Relaxed structures: MgHgTe2

In MgHgTe2, one Hg atom in 8 was replaced by Ag, Cd or In. All runs used one cell of 32 atoms, in which the atoms and the lattice relaxed.

MgHgTe2 (Pmn21), relaxed in r2SCAN+rVV10 (our DFT code):
{"group": "Pmn2_1", "cell": {"a": 4.598, "b": 9.132, "c": 6.484}, "sites": [["Hg", "2a", 0, 0.374, 0.9976], ["Mg", "2a", 0, 0.8768, 0.0017], ["Te", "2a", 0, 0.1205, 0.743], ["Te", "2a", 0, 0.6284, 0.7514]]}

Ag substituting for Hg in MgHgTe2 (Pmn21), 1 in 8, relaxed in r2SCAN (our DFT code):
32
Lattice="0 9.1671 6.5114 0 -9.1699 6.5153 9.2019 0.0014 -6.5134" pbc="T T T"
Mg 6.893 -1.15 -3.252
Te 4.597 -1.122 -1.664
Hg 4.57 -3.44 0.028
Mg 4.599 1.129 -0.001
Te 6.904 -8.072 1.584
Te 2.232 -3.398 1.598
Te 2.298 1.096 1.583
Te 6.897 1.116 1.585
Te 6.97 5.77 1.596
Te 6.903 -3.422 1.654
Hg 2.308 -5.687 3.207
Hg 6.894 3.482 3.205
Hg 6.954 -5.766 3.268
Mg 2.309 -1.151 3.261
Mg 6.922 -1.122 3.278
Hg 2.248 3.403 3.266
Te 0 -1.115 4.84
Te 4.605 -1.124 4.849
Te 0 -5.766 4.884
Te 4.606 -5.752 4.891
Te 4.596 3.416 4.889
Te 0 3.453 4.953
Mg 0 -8.066 6.5
Hg 0 -3.443 6.493
Hg 4.632 -3.441 6.542
Mg 0 1.133 6.512
Mg 4.602 1.128 6.513
Ag 0 5.774 6.463
Te 2.305 1.115 8.099
Te 2.298 -3.423 8.167
Mg 2.28 -1.123 9.792
Te 0 -1.132 11.364

Ag substituting for Hg in MgHgTe2 (Pmn21), 1 in 8, relaxed in PBEsol (our DFT code):
32
Lattice="0 9.0915 6.4609 0 -9.097 6.4686 9.143 0.0027 -6.4648" pbc="T T T"
Mg 6.848 -1.152 -3.234
Te 4.567 -1.126 -1.642
Hg 4.541 -3.412 0.036
Mg 4.571 1.128 -0.003
Te 6.86 -7.996 1.584
Te 2.207 -3.386 1.564
Te 6.859 -3.406 1.633
Te 2.283 1.098 1.58
Te 6.855 1.121 1.583
Te 6.937 5.708 1.56
Hg 6.906 -5.715 3.248
Hg 2.294 -5.636 3.191
Mg 2.295 -1.155 3.231
Hg 2.237 3.379 3.244
Hg 6.849 3.458 3.188
Mg 6.88 -1.118 3.255
Te 0 -5.708 4.837
Te 4.576 -5.691 4.845
Te 0 -1.12 4.811
Te 4.576 -1.129 4.822
Te 4.567 3.403 4.841
Te 0 3.447 4.906
Ag 0 5.715 6.419
Mg 0 -7.998 6.451
Hg 0 -3.418 6.452
Hg 4.602 -3.415 6.501
Mg 0 1.133 6.457
Mg 4.572 1.125 6.462
Te 2.289 1.118 8.048
Te 2.284 -3.409 8.098
Mg 2.263 -1.12 9.719
Te 0 -1.154 11.3

Ag substituting for Hg in MgHgTe2 (Pmn21), 1 in 8, relaxed in r2SCAN+rVV10 (our DFT code):
32
Lattice="0 9.1072 6.4783 0 -9.1107 6.4831 9.1509 0.0017 -6.4807" pbc="T T T"
Mg 6.853 -1.141 -3.234
Te 4.572 -1.123 -1.652
Hg 4.544 -3.427 0.034
Mg 4.574 1.121 -0.002
Te 6.865 -8.016 1.578
Te 2.214 -3.372 1.585
Te 6.867 -3.398 1.644
Te 2.286 1.093 1.576
Te 6.857 1.116 1.579
Te 6.936 5.737 1.583
Hg 2.297 -5.641 3.193
Mg 2.297 -1.143 3.247
Hg 2.233 3.386 3.248
Hg 6.854 3.468 3.191
Hg 6.918 -5.723 3.25
Mg 6.88 -1.112 3.262
Te 0 -1.112 4.817
Te 4.579 -1.125 4.829
Te 0 -5.734 4.857
Te 4.582 -5.716 4.863
Te 0 3.428 4.928
Te 4.569 3.393 4.86
Ag 0 5.733 6.425
Mg 0 -8.018 6.471
Hg 0 -3.428 6.458
Hg 4.607 -3.429 6.514
Mg 0 1.123 6.484
Mg 4.577 1.119 6.479
Te 2.284 -3.4 8.125
Te 2.294 1.114 8.06
Mg 2.271 -1.113 9.743
Te 0 -1.13 11.305

Ag substituting for Hg in MgHgTe2 (Pmn21), 1 in 8, relaxed in HSE06 (VASP):
32
Lattice="0 9.1412 6.5185 0 -9.1483 6.5285 9.1632 0.0035 -6.5235" pbc="T T T"
Mg 6.863 -1.146 -3.256
Te 4.575 -1.118 -1.662
Hg 4.547 -3.428 0.018
Mg 4.581 1.126 0.002
Te 6.875 -8.051 1.594
Te 2.231 -3.392 1.612
Te 2.288 1.094 1.589
Te 6.868 1.117 1.592
Te 6.932 5.753 1.607
Te 6.872 -3.41 1.656
Hg 2.301 -5.674 3.217
Hg 6.863 3.471 3.212
Hg 6.925 -5.748 3.262
Mg 2.301 -1.15 3.267
Mg 6.897 -1.114 3.284
Hg 2.239 3.397 3.257
Te 0 -5.754 4.898
Te 4.59 -5.74 4.903
Te 0 -1.119 4.855
Te 4.588 -1.121 4.862
Te 0 3.428 4.947
Te 4.573 3.404 4.898
Mg 0 -8.054 6.51
Hg 0 -3.437 6.502
Hg 4.616 -3.431 6.542
Mg 0 1.129 6.521
Mg 4.582 1.123 6.525
Ag 0 5.745 6.465
Te 2.295 1.114 8.116
Te 2.292 -3.414 8.179
Mg 2.267 -1.117 9.807
Te 0 -1.133 11.381

Cd substituting for Hg in MgHgTe2 (Pmn21), 1 in 8, relaxed in r2SCAN (our DFT code):
32
Lattice="0 9.1875 6.5194 0 -9.1876 6.5195 9.2427 0 -6.5194" pbc="T T T"
Mg 6.929 -1.138 -3.251
Te 4.619 -1.101 -1.676
Hg 4.618 -3.428 -0.013
Mg 4.62 1.134 0.01
Te 6.932 -8.085 1.585
Te 2.299 -3.415 1.638
Te 6.93 -3.415 1.643
Te 2.31 1.102 1.585
Te 6.933 1.105 1.581
Te 6.943 5.773 1.637
Hg 2.308 -5.757 3.245
Hg 6.929 -5.759 3.245
Hg 2.314 3.429 3.245
Hg 6.935 3.43 3.245
Mg 2.313 -1.138 3.269
Mg 6.934 -1.129 3.268
Te 0 -1.108 4.841
Te 4.623 -1.101 4.843
Te 0 -5.771 4.905
Te 4.618 -5.77 4.902
Te 0 3.415 4.904
Te 4.624 3.417 4.902
Mg 0 -8.056 6.529
Hg 0 -3.428 6.509
Hg 4.625 -3.428 6.507
Mg 0 1.13 6.522
Mg 4.622 1.134 6.53
Cd 0 5.757 6.492
Te 2.31 1.104 8.1
Te 2.313 -3.415 8.163
Mg 2.309 -1.129 9.788
Te 0 -1.111 11.367

Cd substituting for Hg in MgHgTe2 (Pmn21), 1 in 8, relaxed in PBEsol (our DFT code):
32
Lattice="0 9.1217 6.4743 0 -9.1216 6.4742 9.1814 0 -6.4742" pbc="T T T"
Mg 6.884 -1.138 -3.231
Te 4.589 -1.105 -1.654
Hg 4.586 -3.406 -0.01
Mg 4.589 1.134 0.008
Te 6.886 -8.014 1.585
Te 2.284 -3.404 1.614
Te 6.883 -3.403 1.62
Te 2.295 1.107 1.585
Te 6.887 1.109 1.581
Te 6.898 5.718 1.614
Hg 2.292 -5.712 3.225
Hg 6.882 -5.713 3.227
Mg 2.298 -1.138 3.244
Mg 6.888 -1.129 3.244
Hg 2.299 3.409 3.227
Hg 6.89 3.409 3.225
Te 0 -1.112 4.818
Te 4.592 -1.105 4.82
Te 0 -5.717 4.86
Te 4.587 -5.716 4.856
Te 0 3.403 4.857
Te 4.595 3.406 4.856
Cd 0 5.711 6.45
Mg 0 -7.991 6.483
Hg 0 -3.407 6.468
Hg 4.595 -3.406 6.464
Mg 0 1.13 6.476
Mg 4.592 1.134 6.483
Te 2.298 -3.403 8.094
Te 2.294 1.109 8.055
Mg 2.294 -1.129 9.718
Te 0 -1.115 11.299

Cd substituting for Hg in MgHgTe2 (Pmn21), 1 in 8, relaxed in r2SCAN+rVV10 (our DFT code):
32
Lattice="0 9.1353 6.483 0 -9.1354 6.4831 9.1923 0 -6.483" pbc="T T T"
Mg 6.891 -1.131 -3.231
Te 4.594 -1.099 -1.665
Hg 4.593 -3.414 -0.014
Mg 4.595 1.128 0.012
Te 6.894 -8.036 1.579
Te 2.288 -3.394 1.626
Te 6.892 -3.394 1.632
Te 2.298 1.1 1.579
Te 6.895 1.102 1.574
Te 6.905 5.741 1.626
Hg 2.296 -5.719 3.226
Hg 6.891 -5.72 3.226
Hg 2.301 3.415 3.225
Hg 6.897 3.417 3.226
Mg 2.301 -1.131 3.253
Mg 6.896 -1.122 3.251
Te 0 -1.105 4.816
Te 4.598 -1.099 4.819
Te 0 -5.74 4.876
Te 4.593 -5.739 4.872
Te 0 3.394 4.874
Te 4.599 3.396 4.872
Mg 0 -8.01 6.494
Hg 0 -3.415 6.471
Hg 4.599 -3.415 6.469
Mg 0 1.123 6.487
Mg 4.597 1.128 6.495
Cd 0 5.72 6.455
Te 2.3 -3.394 8.115
Te 2.297 1.102 8.057
Mg 2.297 -1.122 9.734
Te 0 -1.107 11.305

Cd substituting for Hg in MgHgTe2 (Pmn21), 1 in 8, relaxed in HSE06 (VASP):
32
Lattice="0 9.1737 6.5072 0 -9.1742 6.508 9.227 0.0003 -6.5076" pbc="T T T"
Mg 6.917 -1.135 -3.246
Te 4.611 -1.104 -1.67
Hg 4.612 -3.423 -0.013
Mg 4.612 1.133 0.007
Te 6.921 -8.07 1.584
Te 2.302 -3.411 1.638
Te 6.919 -3.411 1.639
Te 2.306 1.104 1.584
Te 6.921 1.106 1.58
Te 6.925 5.763 1.638
Hg 2.305 -5.75 3.24
Hg 6.918 -5.751 3.239
Hg 2.309 3.423 3.239
Hg 6.922 3.424 3.24
Mg 2.31 -1.135 3.262
Mg 6.921 -1.128 3.259
Te 0 -1.109 4.835
Te 4.616 -1.104 4.837
Te 0 -5.761 4.894
Te 4.612 -5.761 4.893
Te 0 3.407 4.892
Te 4.615 3.413 4.892
Mg 0 -8.042 6.514
Hg 0 -3.424 6.496
Hg 4.615 -3.423 6.495
Mg 0 1.128 6.509
Mg 4.615 1.133 6.515
Cd 0 5.749 6.485
Te 2.308 -3.412 8.147
Te 2.306 1.106 8.088
Mg 2.306 -1.129 9.767
Te 0 -1.108 11.345

In substituting for Hg in MgHgTe2 (Pmn21), 1 in 8, relaxed in r2SCAN (our DFT code):
32
Lattice="0 9.1808 6.5256 0 -9.1823 6.5277 9.36 0.0008 -6.5267" pbc="T T T"
Mg 7.028 -1.135 -3.268
Te 4.687 -1.07 -1.72
Hg 4.725 -3.368 -0.017
Mg 4.684 1.142 0.007
Te 7.021 -8.097 1.553
Te 2.368 -3.457 1.649
Te 7.023 -3.433 1.65
Te 2.338 1.084 1.552
Te 7.029 1.077 1.553
Te 6.992 5.725 1.648
Hg 2.334 -5.848 3.32
Hg 6.97 -5.789 3.26
Mg 2.332 -1.135 3.258
Mg 7.001 -1.148 3.253
Hg 7.026 3.333 3.319
Hg 2.39 3.392 3.258
Te 0 -1.071 4.81
Te 4.673 -1.071 4.806
Te 0 -5.728 4.924
Te 4.677 -5.746 4.923
Te 4.683 3.436 4.922
Te 0 3.458 4.899
Mg 0 -8.01 6.542
Hg 4.635 -3.369 6.509
Mg 0 1.147 6.526
Mg 4.676 1.141 6.533
Hg 0 -3.357 6.556
In 0 5.768 6.581
Te 2.331 1.076 8.08
Te 2.336 -3.434 8.176
Mg 2.358 -1.148 9.78
Te 0 -1.107 11.367

In substituting for Hg in MgHgTe2 (Pmn21), 1 in 8, relaxed in PBEsol (our DFT code):
32
Lattice="0 9.1141 6.4804 0 -9.1165 6.4838 9.2955 0.0012 -6.4821" pbc="T T T"
Mg 6.977 -1.132 -3.24
Te 4.652 -1.076 -1.69
Hg 4.691 -3.361 -0.024
Mg 4.65 1.141 0.012
Te 6.975 -8.025 1.56
Te 2.369 -3.441 1.632
Te 6.974 -3.42 1.624
Te 2.321 1.09 1.558
Te 6.981 1.085 1.556
Te 6.926 5.674 1.631
Hg 6.929 -5.736 3.239
Mg 2.318 -1.133 3.242
Mg 6.952 -1.146 3.23
Hg 2.366 3.38 3.237
Hg 2.317 -5.786 3.288
Hg 6.979 3.329 3.286
Te 0 -1.085 4.794
Te 4.643 -1.077 4.792
Te 0 3.433 4.844
Te 0 -5.676 4.875
Te 4.644 -5.7 4.874
Te 4.651 3.415 4.872
Mg 0 -7.945 6.497
Hg 0 -3.352 6.51
Hg 4.605 -3.362 6.458
Mg 0 1.141 6.481
Mg 4.646 1.14 6.495
In 0 5.722 6.537
Te 2.315 1.084 8.038
Te 2.321 -3.421 8.106
Mg 2.343 -1.147 9.712
Te 0 -1.1 11.293

In substituting for Hg in MgHgTe2 (Pmn21), 1 in 8, relaxed in r2SCAN+rVV10 (our DFT code):
32
Lattice="0 9.1217 6.4832 0 -9.1226 6.4845 9.32 0.0005 -6.4839" pbc="T T T"
Mg 6.997 -1.135 -3.245
Te 4.666 -1.057 -1.71
Hg 4.709 -3.34 -0.019
Mg 4.664 1.141 0.013
Te 6.992 -8.048 1.542
Te 2.328 1.074 1.541
Te 7.001 1.069 1.542
Te 2.368 -3.442 1.636
Te 6.994 -3.417 1.637
Te 6.952 5.68 1.635
Hg 6.94 -5.758 3.24
Mg 2.323 -1.136 3.239
Mg 6.975 -1.145 3.235
Hg 2.38 3.364 3.24
Hg 2.325 -5.812 3.298
Hg 6.995 3.31 3.298
Te 0 -1.064 4.776
Te 4.654 -1.058 4.774
Te 0 -5.682 4.887
Te 4.657 -5.704 4.889
Te 0 3.439 4.858
Te 4.663 3.418 4.889
Mg 0 -7.95 6.498
Hg 0 -3.332 6.516
Hg 4.611 -3.34 6.465
Mg 0 1.145 6.481
Mg 4.656 1.14 6.496
In 0 5.731 6.545
Te 2.319 1.068 8.026
Te 2.326 -3.418 8.121
Mg 2.345 -1.145 9.719
Te 0 -1.095 11.293

In substituting for Hg in MgHgTe2 (Pmn21), 1 in 8, relaxed in HSE06 (VASP):
32
Lattice="0 9.155 6.5093 0 -9.1581 6.5137 9.3539 0.0016 -6.5115" pbc="T T T"
Mg 7.025 -1.116 -3.253
Te 4.686 -1.087 -1.701
Hg 4.721 -3.395 -0.024
Mg 4.678 1.13 0.012
Te 7.017 -8.057 1.564
Te 2.364 -3.426 1.632
Te 7.018 -3.405 1.634
Te 2.336 1.099 1.562
Te 7.022 1.086 1.559
Te 6.99 5.73 1.63
Hg 2.38 3.415 3.249
Hg 2.331 -5.803 3.3
Hg 6.974 -5.741 3.251
Mg 2.329 -1.118 3.259
Mg 6.991 -1.135 3.252
Hg 7.023 3.353 3.297
Te 0 -1.089 4.811
Te 4.668 -1.089 4.81
Te 0 -5.737 4.902
Te 4.675 -5.748 4.898
Te 0 3.43 4.887
Te 4.679 3.409 4.896
Mg 0 -8.001 6.539
Hg 0 -3.388 6.529
Hg 4.632 -3.396 6.488
Mg 0 1.125 6.522
Mg 4.675 1.128 6.523
In 0 5.739 6.556
Te 2.336 -3.406 8.146
Te 2.332 1.085 8.07
Mg 2.363 -1.136 9.764
Te 0 -1.116 11.348
